PF4Cl (P4/nmm)

This crystal was modelled from PF4I (P4/nmm; itself made from PH4Br by substitution) by replacing I by Cl.

Method
The geometry is from PBE (VASP, 520 eV cutoff) under symmetry constraints. Single-point runs followed with the hybrid HSE06@PBE (GPAW). Values from the machine-learned potential PET-MAD-S 1.6 follow a separate relaxation.

Computing times, on virtual CPUs of a shared server
Method | k-points | One run
PBE (VASP) | 4×4×5 | not given
HSE06@PBE (GPAW) | 2×2×3 | 69 s on 2 CPUs
PET-MAD-S 1.6 | n/a | under 1 s on 1 CPU
One run is the wall time to compute the 12-atom cell from scratch, at fixed geometry with those k-points, plus any analysis of its bands, orbitals and charges, which differs between methods.

A machine-learned potential finds that this structure, once disturbed, distorts and gains at least 221 meV per atom. The formation energy's elemental references include orthorhombic P.

Structure
Tetragonal, P4/nmm (No. 129, origin choice 1), with a = 6.341 Å, c = 5.267 Å
F 8i (0, 0.190, 0.173)
P 2a (0, 0, 0)
Cl 2c (1/2, 0, 0.287)

P has 4 Cl at 3.51 and 4 F at 1.51 Å.

Stability
At 0 K, PET-MAD-S 1.6 finds almost no stiffness against one strain.

Properties
Property | PBE | HSE06@PBE | PET-MAD-S 1.6
Band gap (eV) | 2.44 | 4.29 | n/a
Formation energy (eV/atom) | −1.921 | n/a | −2.202
Volume per atom (Å³) | 17.65 | n/a | 16.43
Harmonic-mean electron mass (m_e) | 0.681 | n/a | n/a

In PBE the gap is direct; the valence edge is mainly Cl p; the conduction edge is mainly F p and P s. Local-orbital LDA in the program SIESTA disagrees on the volume per atom, giving 13.62 Å³.